Relaxed structures from a DFT study of Er on Si's site in Si3N4 (P31c)

They can include metastable forms and reference structures, such as a clean host or a free molecule. Learned potentials proposed many of the starting structures, and made any amorphous part.

A periodic cell (ErN48Si35, charge -1), relaxed in r2SCAN:
84
Lattice="3.8763 -6.7139 5.6197 -7.7525 0 5.6197 -3.8763 -6.7139 -5.6197" pbc="T T T"
N -3.847 -6.762 -3.968
N -2.666 -8.906 -2.575
N -6.345 -6.704 -2.568
N -2.556 -4.612 -2.586
N -5.058 -9.334 -1.309
N -1.018 -6.36 -1.259
N -1.143 -2.642 -1.27
Si -3.613 -8.378 -1.175
N -3.897 -6.657 -1.21
N -8.794 -6.371 -1.248
Si -2.551 -5.575 -1.151
N -5.673 -4.383 -1.154
Si -5.527 -6.106 -1.147
Er -1.314 -10.113 -0.097
Si -6.176 -9.589 -0.004
Si -7.971 -7.246 0.01
Si -0.167 -7.186 0.004
Si -5.24 -3.244 0.041
Si -2.308 -2.886 0.002
N -6.331 -6.731 0.241
N -2.68 -4.567 0.232
N -2.858 -8.699 0.263
N -1.062 -7.022 1.507
N -1.689 -2.311 1.53
N -5.601 -9.019 1.551
Si -2.61 -7.803 1.642
N -8.769 -7.034 1.555
N -5.017 -4.048 1.556
Si 0.32 -11.768 1.721
Si -10.291 -7.875 1.661
Si -5.519 -7.283 1.671
N -3.915 -6.662 1.705
Si -3.574 -4.989 1.662
Si -1.625 -0.567 1.652
N -1.133 -10.981 1.836
N -0.047 -4.526 2.412
N -3.875 -11.18 2.498
N -7.722 -4.477 2.481
Si 1.531 -3.893 2.677
Si -4.099 -12.858 2.83
Si -5.224 -10.157 2.811
Si -7.969 -6.157 2.829
Si -0.242 -6.222 2.798
Si -6.167 -3.811 2.802
Si -1.358 -3.457 2.792
Si -9.067 -3.441 2.799
Si -2.314 -10.531 2.903
N -6.512 -11.309 3.031
N -2.65 -8.822 3.046
N 1.311 -6.958 3.02
N -2.645 -4.59 3.044
N -6.536 -2.132 3.034
N -6.329 -6.682 3.061
N 2.219 -4.703 3.949
N -4.956 -9.385 4.347
Si 2.219 -6.305 4.342
N -5.534 -4.375 4.31
N -1.03 -6.395 4.354
Si -6.483 -12.304 4.458
Si -3.54 -8.403 4.463
N -3.874 -6.704 4.486
Si -5.494 -6.101 4.472
Si -2.559 -5.578 4.465
Si -7.421 -1.732 4.468
N -7.509 -8.733 5.159
N -0.005 -8.944 5.318
N -3.859 -2.205 5.266
Si -6.133 -9.576 5.598
Si -0.225 -7.255 5.633
Si -5.191 -3.247 5.566
N -6.663 -11.254 5.829
N 1.431 -6.744 5.828
N -2.661 -4.563 5.846
N -6.486 -2.131 5.841
N -2.619 -8.78 5.864
N -6.306 -6.564 5.91
N -5.481 -9.046 7.119
N -5.021 -4.051 7.066
Si -5.514 -7.311 7.247
N -1.028 -6.999 7.171
Si -2.566 -7.804 7.287
N -3.892 -6.691 7.301
Si -3.584 -4.986 7.269
N -3.872 -6.775 10.079

A periodic cell (ErN48Si35, charge +1), relaxed in r2SCAN:
84
Lattice="3.8763 -6.7139 5.6197 -7.7525 0 5.6197 -3.8763 -6.7139 -5.6197" pbc="T T T"
N -3.86 -6.674 -4.007
N -2.654 -8.836 -2.645
N -6.342 -6.709 -2.566
N -2.674 -4.526 -2.615
N -1.705 -11.236 -1.43
N -1.166 -6.437 -1.324
N -1.138 -2.62 -1.252
N -4.871 -9.408 -1.211
Si -3.486 -8.297 -1.243
N -3.924 -6.652 -1.205
N -8.788 -6.362 -1.249
Si -2.631 -5.515 -1.212
N -5.608 -4.391 -1.153
Si -5.542 -6.121 -1.143
Si -6.16 -9.584 -0.003
Si -0.886 -7.551 -0.046
Si -7.98 -7.261 0.003
Si -2.278 -2.885 0.018
N -2.411 -8.543 0.121
Si -5.205 -3.254 0.075
Er -3.012 -10.865 0.233
N -6.332 -6.763 0.225
N -2.683 -4.559 0.221
N -5.46 -9.039 1.514
N -8.772 -7.017 1.524
N -1.665 -2.275 1.544
Si 0.232 -11.642 1.615
N -1.272 -10.891 1.645
Si -10.307 -7.807 1.603
Si -5.508 -7.286 1.644
N -1.106 -6.961 1.567
N -5.022 -4.076 1.587
Si -1.609 -0.532 1.649
Si -2.595 -7.781 1.722
N -3.905 -6.677 1.679
Si -3.552 -4.986 1.663
N 0.033 -4.477 2.413
N -3.84 -11.187 2.482
N -7.745 -4.521 2.567
Si -4.1 -12.89 2.849
Si -5.208 -10.153 2.837
Si -7.989 -6.204 2.839
Si -0.184 -6.162 2.761
Si -6.182 -3.851 2.845
Si 1.614 -3.826 2.756
Si -9.076 -3.466 2.845
Si -1.286 -3.438 2.785
Si -2.236 -10.519 2.948
N -6.49 -11.294 3.018
N 1.396 -6.831 2.986
N -6.345 -6.739 3.023
N -2.6 -4.556 3.036
N -6.517 -2.153 3.038
N -2.65 -8.839 3.052
Si 2.28 -6.193 4.338
N -4.924 -9.397 4.359
N -3.833 -6.7 4.447
N -0.954 -6.318 4.361
Si -5.5 -6.203 4.425
Si -2.532 -5.564 4.443
N -5.57 -4.457 4.374
Si -6.466 -12.257 4.464
Si -3.521 -8.402 4.482
Si -7.412 -1.713 4.452
N 0.024 -8.941 5.333
N -3.847 -2.236 5.274
N -7.119 -8.238 5.376
Si -0.222 -7.272 5.626
Si -5.205 -3.281 5.594
Si -6.053 -9.575 5.656
N -6.266 -7.05 5.747
N -6.633 -11.181 5.801
N 1.408 -6.633 5.837
N -2.59 -4.567 5.85
N -6.466 -2.108 5.818
N -2.581 -8.784 5.856
N -4.997 -4.093 7.104
N -5.396 -9.089 7.174
N -1.017 -6.991 7.165
Si -2.545 -7.826 7.29
Si -5.465 -7.381 7.266
N -3.865 -6.701 7.271
Si -3.539 -5.005 7.254
N -3.848 -6.734 10.059

A periodic cell (ErN48Si35, charge +3), relaxed in r2SCAN:
84
Lattice="3.8763 -6.7139 5.6197 -7.7525 0 5.6197 -3.8763 -6.7139 -5.6197" pbc="T T T"
N -3.855 -6.681 -4.005
N -2.69 -8.851 -2.695
N -6.307 -6.723 -2.557
N -2.666 -4.544 -2.612
N -1.726 -11.242 -1.415
Si -3.54 -8.352 -1.332
N -1.017 -6.3 -1.29
N -4.885 -9.439 -1.213
N -3.86 -6.696 -1.18
N -8.761 -6.377 -1.244
Si -2.601 -5.516 -1.196
N -5.568 -4.407 -1.177
N -1.129 -2.628 -1.246
Si -5.506 -6.135 -1.137
N -1.157 -8.476 -0.53
Si -6.162 -9.588 0.002
Si -7.951 -7.273 0.006
Si -2.272 -2.889 0.023
N -2.336 -8.58 0.063
Si -0.277 -7.024 0.088
Si -5.191 -3.269 0.057
Er -3.12 -11.009 0.221
N -6.297 -6.772 0.233
N -2.656 -4.568 0.229
N -5.425 -9.052 1.508
N -8.756 -7.022 1.527
N -1.665 -2.287 1.544
Si 0.222 -11.66 1.625
N -1.276 -10.893 1.591
Si -10.299 -7.807 1.58
Si -5.459 -7.3 1.643
N -1.011 -6.918 1.611
N -5.008 -4.09 1.569
Si -2.488 -7.748 1.724
N -3.841 -6.703 1.656
Si -3.537 -4.993 1.663
Si -1.597 -0.55 1.651
N 0.045 -4.481 2.428
N -3.824 -11.201 2.508
N -7.737 -4.484 2.496
Si -5.209 -10.184 2.806
Si -7.935 -6.173 2.77
Si -6.159 -3.826 2.821
Si 1.629 -3.827 2.753
Si -1.289 -3.454 2.772
Si -4.07 -12.919 2.861
Si -2.208 -10.532 2.922
Si -0.149 -6.131 2.859
Si -9.081 -3.463 2.879
N -6.486 -11.313 3.019
N -2.611 -8.836 3.028
N 1.416 -6.843 3.004
N -6.312 -6.738 3.022
N -2.592 -4.576 3.038
N -6.524 -2.145 3.016
N -4.94 -9.357 4.334
Si 2.301 -6.198 4.348
N -5.564 -4.428 4.348
Si -6.445 -12.316 4.429
N -0.941 -6.302 4.414
Si -5.489 -6.156 4.431
Si -7.4 -1.724 4.443
Si -3.477 -8.369 4.451
N -3.842 -6.694 4.454
Si -2.532 -5.554 4.459
N 0.032 -8.955 5.32
N -3.834 -2.239 5.277
Si -0.206 -7.3 5.646
Si -5.198 -3.273 5.592
Si -5.675 -9.865 5.733
N -6.555 -11.26 5.814
N -2.586 -8.802 5.841
N -6.343 -6.866 5.787
N 1.418 -6.647 5.843
N -6.453 -2.103 5.802
N -2.578 -4.568 5.864
N -4.989 -4.091 7.102
N -5.462 -9.068 7.17
Si -5.481 -7.326 7.238
N -1 -7.008 7.175
N -3.868 -6.71 7.247
Si -2.539 -7.823 7.278
Si -3.541 -5.01 7.252
N -3.84 -6.749 10.055

A periodic cell (ErN48Si35, atomic moments summing to 0.7 μB), relaxed in r2SCAN:
84
Lattice="3.8763 -6.7139 5.6197 -7.7525 0 5.6197 -3.8763 -6.7139 -5.6197" pbc="T T T"
N -3.861 -6.704 -3.996
N -2.665 -8.839 -2.623
N -6.333 -6.714 -2.561
N -2.647 -4.554 -2.608
N -1.701 -11.255 -1.422
N -1.041 -6.356 -1.286
N -1.143 -2.622 -1.278
N -4.928 -9.398 -1.237
Si -3.489 -8.328 -1.187
N -3.881 -6.653 -1.205
N -8.773 -6.379 -1.247
Si -2.565 -5.54 -1.19
N -5.607 -4.393 -1.155
Si -5.505 -6.124 -1.146
Si -6.17 -9.576 -0.002
Si -7.958 -7.253 0.014
Si -0.266 -7.238 -0.007
Si -2.277 -2.892 0.006
Si -5.212 -3.253 0.063
Er -3.037 -10.886 0.247
N -2.655 -8.717 0.207
N -6.306 -6.758 0.23
N -2.661 -4.564 0.227
N -5.527 -9.033 1.538
N -8.76 -7.019 1.537
N -1.028 -7.006 1.538
N -1.67 -2.291 1.534
Si 0.24 -11.681 1.634
Si -10.301 -7.82 1.627
Si -2.544 -7.835 1.631
N -5.006 -4.069 1.573
N -1.263 -10.934 1.663
Si -5.477 -7.281 1.658
N -3.863 -6.688 1.685
Si -3.543 -5 1.658
Si -1.607 -0.55 1.654
N 0.033 -4.48 2.442
N -3.846 -11.174 2.509
N -7.739 -4.469 2.497
Si -5.232 -10.145 2.842
Si -7.965 -6.156 2.813
Si -0.185 -6.168 2.784
Si -6.172 -3.819 2.818
Si 1.621 -3.816 2.782
Si -9.1 -3.438 2.793
Si -1.296 -3.44 2.791
Si -4.089 -12.887 2.855
Si -2.23 -10.505 2.943
N -6.485 -11.322 3.031
N 1.393 -6.839 3.006
N -6.316 -6.68 3.029
N -2.597 -4.577 3.034
N -6.523 -2.13 3.027
N -2.633 -8.821 3.061
Si 2.282 -6.205 4.345
N -5.546 -4.387 4.342
N -4.986 -9.352 4.358
N -0.965 -6.33 4.372
Si -6.455 -12.292 4.475
Si -3.541 -8.395 4.471
N -3.859 -6.692 4.474
Si -5.499 -6.119 4.453
Si -2.543 -5.568 4.45
Si -7.416 -1.72 4.45
N -7.577 -8.797 5.1
N 0.021 -8.949 5.322
N -3.85 -2.22 5.277
Si -6.173 -9.62 5.616
Si -0.216 -7.282 5.628
Si -5.203 -3.256 5.602
N -6.572 -11.277 5.845
N -6.335 -6.709 5.831
N 1.417 -6.669 5.838
N -6.476 -2.106 5.826
N -2.595 -8.783 5.854
N -2.601 -4.564 5.853
N -5.519 -9.039 7.124
N -4.99 -4.062 7.118
Si -5.505 -7.317 7.229
N -1.013 -6.989 7.164
Si -2.554 -7.81 7.281
N -3.877 -6.696 7.267
Si -3.547 -4.997 7.265
N -3.85 -6.749 10.06

A periodic cell (ErN48Si35, charge +2, atomic moments summing to 0.7 μB), relaxed in r2SCAN:
84
Lattice="3.8763 -6.7139 5.6197 -7.7525 0 5.6197 -3.8763 -6.7139 -5.6197" pbc="T T T"
N -3.861 -6.674 -4.026
N -2.65 -8.835 -2.648
N -6.341 -6.708 -2.569
N -2.673 -4.53 -2.618
N -1.707 -11.231 -1.432
Si -3.49 -8.303 -1.251
N -8.786 -6.36 -1.252
N -1.162 -6.437 -1.331
N -1.138 -2.623 -1.252
N -4.869 -9.413 -1.211
N -3.924 -6.653 -1.217
Si -2.629 -5.513 -1.214
N -5.61 -4.393 -1.156
Si -5.547 -6.119 -1.145
Si -0.906 -7.544 -0.055
Si -6.16 -9.579 -0.006
Si -7.977 -7.262 -0.003
Si -2.28 -2.889 0.018
N -2.418 -8.539 0.12
Si -5.205 -3.257 0.071
Er -3.027 -10.873 0.24
N -6.328 -6.766 0.224
N -2.684 -4.564 0.222
N -5.459 -9.039 1.512
N -8.771 -7.014 1.517
N -1.669 -2.278 1.544
Si 0.228 -11.63 1.615
N -1.273 -10.884 1.64
Si -10.297 -7.811 1.601
Si -5.514 -7.291 1.646
N -1.102 -6.967 1.562
N -5.021 -4.076 1.584
Si -1.62 -0.539 1.646
Si -2.592 -7.788 1.727
N -3.904 -6.679 1.698
Si -3.552 -4.98 1.666
N 0.031 -4.48 2.411
N -3.839 -11.185 2.487
N -7.741 -4.519 2.563
Si -4.097 -12.89 2.845
Si -5.208 -10.152 2.832
Si -7.99 -6.199 2.828
Si -0.188 -6.161 2.761
Si -6.18 -3.846 2.839
Si 1.611 -3.826 2.751
Si -9.073 -3.472 2.85
Si -1.288 -3.438 2.783
Si -2.235 -10.518 2.945
N -6.491 -11.288 3.022
N 1.398 -6.827 2.982
N -6.351 -6.747 3.028
N -2.599 -4.562 3.039
N -6.515 -2.15 3.041
N -2.652 -8.837 3.059
Si 2.27 -6.184 4.34
N -4.938 -9.387 4.355
N -0.957 -6.323 4.36
Si -5.515 -6.184 4.417
N -5.575 -4.452 4.37
Si -6.453 -12.252 4.464
Si -3.523 -8.411 4.487
N -3.847 -6.697 4.467
Si -2.524 -5.557 4.452
Si -7.412 -1.726 4.455
N 0.023 -8.947 5.328
N -3.847 -2.236 5.271
N -7.104 -8.217 5.414
Si -0.222 -7.28 5.62
Si -5.203 -3.279 5.592
Si -6.036 -9.588 5.667
N -6.633 -11.18 5.801
N -6.258 -7.055 5.752
N 1.408 -6.638 5.832
N -6.467 -2.109 5.819
N -2.584 -8.785 5.86
N -2.588 -4.565 5.855
N -4.999 -4.096 7.101
N -5.389 -9.092 7.179
N -1.011 -6.992 7.16
Si -2.526 -7.831 7.294
Si -5.456 -7.392 7.28
N -3.857 -6.7 7.282
Si -3.537 -4.99 7.259
N -3.849 -6.732 10.058

A periodic cell (ErN48Si35, charge -1), relaxed in r2SCAN:
84
Lattice="3.8763 -6.7139 5.6197 -7.7525 0 5.6197 -3.8763 -6.7139 -5.6197" pbc="T T T"
N -3.882 -6.731 -3.969
N -2.632 -8.848 -2.63
N -6.32 -6.702 -2.591
N -2.621 -4.63 -2.589
N -1.562 -11.147 -1.324
N -5.1 -9.287 -1.333
N -8.811 -6.436 -1.307
N -1.035 -6.396 -1.265
N -1.172 -2.62 -1.281
Si -3.556 -8.486 -1.215
N -5.502 -4.496 -1.211
N -3.851 -6.778 -1.128
Si -5.491 -6.207 -1.129
Si -2.573 -5.605 -1.139
Si -1.348 -10.031 -0.012
Si -6.179 -9.594 -0.019
Si -8.036 -7.294 -0.025
Si -0.134 -7.235 -0.023
Si -5.258 -3.225 -0.036
Si -2.336 -2.88 -0.025
N -2.721 -9.095 0.075
N -6.424 -6.773 0.186
N -2.709 -4.552 0.212
N -5.533 -9.008 1.524
N -8.817 -7.001 1.509
N -0.768 -6.849 1.469
N -1.705 -2.313 1.504
Si 0.316 -11.743 1.647
N -1.152 -10.836 1.553
Si -10.321 -7.847 1.624
Si -5.642 -7.248 1.637
N -4.228 -6.413 1.643
Si -3.66 -4.877 1.645
N -5.025 -3.856 1.562
Si -1.637 -0.582 1.634
Er -2.634 -7.767 1.719
N -3.871 -11.215 2.523
N -7.754 -4.468 2.494
N 0.042 -4.417 2.555
Si -4.09 -12.894 2.808
Si -5.21 -10.153 2.816
Si -8.026 -6.154 2.814
Si -0.124 -6.111 2.796
Si -6.193 -3.779 2.804
Si 1.627 -3.815 2.816
Si -9.114 -3.446 2.811
Si -1.356 -3.435 2.788
Si -2.275 -10.628 2.89
N -6.499 -11.309 3.011
N 1.493 -6.676 3.025
N -2.626 -4.594 3.001
N -6.439 -6.76 3.064
N -6.557 -2.113 3.072
N -2.562 -9.049 3.348
N -0.99 -6.377 4.314
N -5.554 -4.424 4.303
Si -6.44 -12.3 4.44
N -5.068 -9.342 4.358
N -3.828 -6.754 4.383
Si -5.469 -6.166 4.378
Si 2.291 -6.138 4.445
Si -2.536 -5.594 4.416
Si -3.574 -8.48 4.539
Si -7.453 -1.709 4.471
N -0.015 -8.921 5.246
N -7.763 -8.951 5.324
N -3.901 -2.265 5.311
Si -6.205 -9.605 5.631
Si -0.209 -7.244 5.593
Si -5.239 -3.311 5.603
N -6.544 -11.302 5.839
N -6.215 -6.78 5.774
N 1.434 -6.721 5.825
N -2.651 -4.582 5.814
N -6.514 -2.145 5.834
N -2.682 -8.841 5.933
N -1.006 -7.032 7.142
N -5.023 -4.115 7.13
N -5.573 -9.034 7.161
Si -5.477 -7.295 7.246
Si -3.543 -5.016 7.242
Si -2.539 -7.834 7.303
N -3.846 -6.71 7.266
N -3.852 -6.729 10.1

A periodic cell (ErN48Si35, charge +1), relaxed in r2SCAN:
84
Lattice="3.8763 -6.7139 5.6197 -7.7525 0 5.6197 -3.8763 -6.7139 -5.6197" pbc="T T T"
N -3.884 -6.732 -3.939
N -2.629 -8.847 -2.627
N -6.317 -6.699 -2.583
N -2.623 -4.63 -2.581
N -1.576 -11.149 -1.327
N -5.096 -9.297 -1.334
N -8.803 -6.427 -1.3
N -1.034 -6.395 -1.268
N -1.172 -2.618 -1.279
Si -3.561 -8.502 -1.224
N -5.5 -4.492 -1.216
N -3.85 -6.782 -1.07
Si -5.503 -6.196 -1.126
Si -2.561 -5.592 -1.134
Si -1.338 -10.051 -0.014
Si -6.186 -9.598 -0.019
Si -8.037 -7.29 -0.024
Si -0.118 -7.222 -0.044
Si -5.257 -3.225 -0.043
Si -2.332 -2.876 -0.026
N -2.734 -9.131 0.069
N -6.41 -6.779 0.196
N -2.709 -4.554 0.221
N -5.532 -9.018 1.524
N -8.816 -6.997 1.51
N -0.751 -6.833 1.458
N -5.04 -3.877 1.55
N -1.71 -2.314 1.508
N -1.151 -10.834 1.553
Si -10.313 -7.845 1.624
Si -1.644 -0.585 1.642
Si 0.316 -11.737 1.655
Er -2.607 -7.788 1.692
Si -5.661 -7.283 1.65
N -4.215 -6.431 1.669
Si -3.653 -4.851 1.652
N -3.871 -11.213 2.518
N -7.76 -4.462 2.488
N 0.042 -4.418 2.548
Si -4.091 -12.893 2.813
Si -5.217 -10.163 2.816
Si -8.033 -6.139 2.805
Si -0.111 -6.11 2.807
Si -6.204 -3.776 2.801
Si 1.636 -3.813 2.802
Si -9.117 -3.441 2.814
Si -1.357 -3.434 2.779
Si -2.276 -10.637 2.883
N -6.503 -11.315 3.014
N 1.501 -6.678 3.024
N -2.623 -4.598 3.001
N -6.436 -6.747 3.064
N -6.56 -2.109 3.065
N -2.582 -9.051 3.332
N -3.838 -6.748 4.35
N -0.989 -6.383 4.307
N -5.555 -4.411 4.299
Si -6.432 -12.297 4.446
N -5.083 -9.344 4.355
Si -5.48 -6.14 4.381
Si -2.524 -5.589 4.418
Si -3.593 -8.491 4.534
Si 2.289 -6.145 4.452
Si -7.454 -1.713 4.471
N -0.015 -8.921 5.246
N -7.773 -8.942 5.335
N -3.896 -2.257 5.308
Si -6.204 -9.609 5.64
Si -0.209 -7.244 5.598
Si -5.236 -3.302 5.599
N -6.556 -11.299 5.842
N -6.205 -6.781 5.771
N 1.435 -6.724 5.829
N -2.653 -4.585 5.81
N -6.513 -2.139 5.837
N -2.674 -8.825 5.916
N -1.003 -7.027 7.142
N -5.02 -4.113 7.124
N -5.58 -9.034 7.164
Si -5.475 -7.304 7.247
Si -3.543 -5.01 7.242
Si -2.529 -7.829 7.302
N -3.844 -6.711 7.252
N -3.85 -6.726 10.112

A periodic cell (ErN48Si35, charge +1, atomic moments summing to 1.4 μB), relaxed in r2SCAN:
84
Lattice="3.8763 -6.7139 5.6197 -7.7525 0 5.6197 -3.8763 -6.7139 -5.6197" pbc="T T T"
N -3.882 -6.735 -3.928
N -2.631 -8.85 -2.617
N -6.321 -6.708 -2.585
N -2.622 -4.632 -2.583
N -1.58 -11.147 -1.326
N -5.09 -9.304 -1.331
N -8.808 -6.431 -1.305
N -1.035 -6.397 -1.265
N -1.171 -2.618 -1.279
Si -3.556 -8.501 -1.204
N -5.504 -4.488 -1.217
Si -5.513 -6.195 -1.131
Si -2.567 -5.595 -1.138
N -3.859 -6.779 -1.036
Si -0.105 -7.224 -0.056
Si -1.349 -10.053 -0.003
Si -6.187 -9.602 -0.023
Si -8.046 -7.292 -0.027
Si -5.264 -3.22 -0.047
Si -2.332 -2.876 -0.029
N -2.721 -9.106 0.093
N -6.424 -6.771 0.19
N -2.705 -4.558 0.22
N -5.53 -9.016 1.519
N -8.819 -7.003 1.513
N -0.735 -6.825 1.458
N -1.706 -2.316 1.503
N -1.148 -10.843 1.553
Si -10.32 -7.85 1.628
Si -5.696 -7.288 1.639
Si -3.658 -4.821 1.645
N -5.042 -3.857 1.554
Si -1.639 -0.582 1.641
Si 0.32 -11.747 1.652
Er -2.616 -7.766 1.712
N -4.251 -6.406 1.66
N -3.871 -11.214 2.516
N -7.757 -4.462 2.491
N 0.041 -4.424 2.555
Si -4.092 -12.895 2.811
Si -5.217 -10.168 2.811
Si -8.037 -6.137 2.803
Si -0.098 -6.117 2.83
Si -6.206 -3.767 2.805
Si 1.646 -3.809 2.804
Si -9.116 -3.441 2.815
Si -1.363 -3.427 2.78
Si -2.276 -10.64 2.877
N -6.508 -11.311 3.012
N 1.505 -6.686 3.024
N -2.618 -4.607 2.991
N -6.44 -6.752 3.064
N -6.559 -2.106 3.068
N -2.555 -9.047 3.33
N -5.08 -9.341 4.346
N -3.837 -6.753 4.298
N -0.988 -6.385 4.313
N -5.55 -4.415 4.295
Si -6.436 -12.301 4.442
Si -5.48 -6.143 4.377
Si -2.526 -5.591 4.415
Si -3.585 -8.494 4.525
Si 2.295 -6.149 4.453
Si -7.452 -1.707 4.473
N -0.015 -8.923 5.247
N -3.897 -2.261 5.308
N -7.767 -8.947 5.361
Si -6.189 -9.617 5.643
Si -0.205 -7.246 5.606
Si -5.238 -3.303 5.596
N -6.547 -11.304 5.842
N -6.2 -6.775 5.772
N 1.436 -6.722 5.83
N -2.652 -4.589 5.806
N -6.518 -2.147 5.841
N -2.682 -8.828 5.915
N -1.005 -7.028 7.142
N -5.024 -4.118 7.12
N -5.573 -9.033 7.163
Si -5.461 -7.3 7.244
N -3.838 -6.709 7.234
Si -3.542 -5.015 7.239
Si -2.532 -7.832 7.299
N -3.85 -6.726 10.109

A periodic cell (ErN48Si35, atomic moments summing to 0.7 μB), relaxed in r2SCAN:
84
Lattice="3.8763 -6.7139 5.6197 -7.7525 0 5.6197 -3.8763 -6.7139 -5.6197" pbc="T T T"
N -3.88 -6.734 -3.939
N -2.629 -8.849 -2.627
N -6.318 -6.709 -2.59
N -2.621 -4.636 -2.587
N -1.557 -11.156 -1.336
N -5.1 -9.289 -1.341
N -8.806 -6.434 -1.309
N -1.029 -6.402 -1.272
N -1.17 -2.626 -1.285
Si -3.555 -8.512 -1.216
N -5.5 -4.496 -1.22
N -3.851 -6.786 -1.054
Si -5.503 -6.201 -1.135
Si -2.556 -5.601 -1.138
Si -5.258 -3.222 -0.05
Si -1.335 -10.05 -0.024
Si -6.183 -9.603 -0.03
Si -8.039 -7.295 -0.03
Si -0.128 -7.239 -0.032
Si -2.333 -2.876 -0.031
N -2.726 -9.132 0.073
N -6.416 -6.773 0.188
N -2.708 -4.556 0.212
N -1.149 -10.841 1.546
N -5.527 -9.019 1.516
N -8.815 -7.003 1.505
N -0.767 -6.851 1.459
N -5.04 -3.87 1.548
N -1.704 -2.317 1.501
Si 0.318 -11.744 1.647
Si -10.317 -7.852 1.624
Si -5.673 -7.284 1.637
Si -3.649 -4.837 1.645
Si -1.638 -0.588 1.634
Er -2.6 -7.806 1.693
N -4.225 -6.42 1.652
N -3.869 -11.22 2.515
N -7.757 -4.467 2.485
N 0.045 -4.422 2.549
Si -4.091 -12.899 2.803
Si -5.21 -10.168 2.811
Si -8.033 -6.146 2.803
Si -0.118 -6.117 2.79
Si -6.203 -3.774 2.798
Si 1.631 -3.819 2.809
Si -9.116 -3.446 2.807
Si -1.347 -3.437 2.778
Si -2.274 -10.638 2.877
N -6.499 -11.318 3.005
N 1.496 -6.685 3.019
N -2.625 -4.594 2.997
N -6.433 -6.749 3.056
N -6.558 -2.111 3.062
N -2.566 -9.055 3.333
N -5.074 -9.347 4.348
N -3.838 -6.752 4.317
N -0.989 -6.386 4.304
N -5.553 -4.417 4.295
Si -6.439 -12.304 4.437
Si -5.484 -6.149 4.381
Si 2.291 -6.147 4.441
Si -2.522 -5.592 4.409
Si -3.581 -8.494 4.524
Si -7.452 -1.714 4.467
N -0.013 -8.924 5.24
N -7.765 -8.953 5.316
N -3.897 -2.263 5.306
Si -6.206 -9.612 5.627
Si -0.206 -7.247 5.589
Si -5.238 -3.306 5.599
N -6.546 -11.307 5.836
N -6.212 -6.784 5.769
N 1.438 -6.725 5.823
N -2.655 -4.589 5.805
N -6.514 -2.143 5.833
N -2.68 -8.832 5.916
N -1.004 -7.034 7.135
N -5.023 -4.114 7.122
N -5.575 -9.039 7.154
Si -5.477 -7.304 7.243
N -3.846 -6.713 7.236
Si -3.546 -5.015 7.237
Si -2.535 -7.834 7.294
N -3.852 -6.734 10.101
